Relaxed structures: MgV2TaO6

In MgV2TaO6, every V atom was replaced by Ti, Cr, Fe or Ni. Each began in the structure of MgV2TaO6, and the atoms and the lattice relaxed within its symmetry.

MgV2TaO6 (R3), spin-polarized, relaxed in PBEsol (GPAW):
{"group": "R3", "cell": {"a": 5.093, "c": 14.136}, "sites": [["Mg", "3a", 0, 0, 0.0014], ["O", "9b", 0.0014, 0.3152, 0.108], ["O", "9b", 0.0352, 0.6725, 0.2717], ["Ta", "3a", 0, 0, 0.5058], ["V", "3a", 0, 0, 0.2034], ["V", "3a", 0, 0, 0.7019]]}

MgTi2TaO6 (R3), relaxed in PBEsol (GPAW):
{"group": "R3", "cell": {"a": 5.118, "c": 13.964}, "sites": [["Mg", "3a", 0, 0, 0.0018], ["O", "9b", 0.0266, 0.3566, 0.7721], ["O", "9b", 0.0292, 0.6784, 0.273], ["Ta", "3a", 0, 0, 0.5089], ["Ti", "3a", 0, 0, 0.2032], ["Ti", "3a", 0, 0, 0.7024]]}

MgCr2TaO6 (R3), spin-polarized, unstable to distortion according to a learned potential, relaxed in PBEsol (GPAW):
{"group": "R3", "cell": {"a": 5.05, "c": 13.782}, "sites": [["Cr", "3a", 0, 0, 0.2018], ["Cr", "3a", 0, 0, 0.6984], ["Mg", "3a", 0, 0, 0.0021], ["O", "9b", 0.0241, 0.3499, 0.7744], ["O", "9b", 0.0314, 0.6811, 0.2727], ["Ta", "3a", 0, 0, 0.508]]}

MgFe2TaO6 (R3), spin-polarized, not the ground state, relaxed in PBEsol (GPAW):
{"group": "R3", "cell": {"a": 5.149, "c": 13.975}, "sites": [["Fe", "3a", 0, 0, 0.2899], ["Fe", "3a", 0, 0, 0.7848], ["Mg", "3a", 0, 0, 0.9972], ["O", "9b", 0.0273, 0.3461, 0.5621], ["O", "9b", 0.0356, 0.6683, 0.0648], ["Ta", "3a", 0, 0, 0.4958]]}

MgNi2TaO6 (R3), spin-polarized, relaxed in PBEsol (GPAW):
{"group": "R3", "cell": {"a": 5.019, "c": 13.84}, "sites": [["Mg", "3a", 0, 0, 0.0029], ["Ni", "3a", 0, 0, 0.2045], ["Ni", "3a", 0, 0, 0.7011], ["O", "9b", 0.0216, 0.3495, 0.7745], ["O", "9b", 0.0412, 0.6788, 0.2721], ["Ta", "3a", 0, 0, 0.5032]]}

MgCr2TaO6 (R3), held on the lattice of MgV2TaO6, spin-polarized, relaxed in r2SCAN (VASP):
{"group": "R3", "cell": {"a": 5.128, "c": 14.128}, "sites": [["Cr", "3a", 0, 0, 0.2928], ["Cr", "3a", 0, 0, 0.7963], ["Mg", "3a", 0, 0, 0.0003], ["O", "9b", 0.0102, 0.7046, 0.3964], ["O", "9b", 0.0335, 0.3532, 0.5586], ["Ta", "3a", 0, 0, 0.494]]}

MgCr2TaO6 (R3), held on the lattice of MgV2TaO6, spin-polarized, relaxed in PBEsol (GPAW) (doubtful):
{"group": "R3", "cell": {"a": 5.094, "c": 14.137}, "sites": [["Cr", "3a", 0, 0, 0.2017], ["Cr", "3a", 0, 0, 0.6988], ["Mg", "3a", 0, 0, 0.0022], ["O", "9b", 0.0217, 0.3506, 0.7748], ["O", "9b", 0.0348, 0.6811, 0.272], ["Ta", "3a", 0, 0, 0.5084]]}
